Relaxed structures: InTe

A uniaxial stress strained a sheet of InTe in its plane, at right angles to a shortest lattice vector. Positive strain is tensile. The atoms and the rest of the lattice relaxed, so that the only stress is the imposed one.

A sheet of InTe, +0.5% uniaxial strain in its plane, at right angles to a shortest lattice vector, relaxed in PBE (ABINIT):
4
Lattice="0 4.3744 0 -3.8117 -2.1872 0 0 0 18.6028" pbc="T T F"
Te -2.544 0 6.506
In -1.268 2.187 7.889
In -1.268 2.187 10.714
Te -2.544 0 12.097

A sheet of InTe, +1% uniaxial strain in its plane, at right angles to a shortest lattice vector, relaxed in PBE (ABINIT):
4
Lattice="0 4.3695 0 -3.8307 -2.1848 0 0 0 18.6028" pbc="T T F"
Te -2.559 0 6.51
In -1.272 2.185 7.888
In -1.272 2.185 10.714
Te -2.559 0 12.093
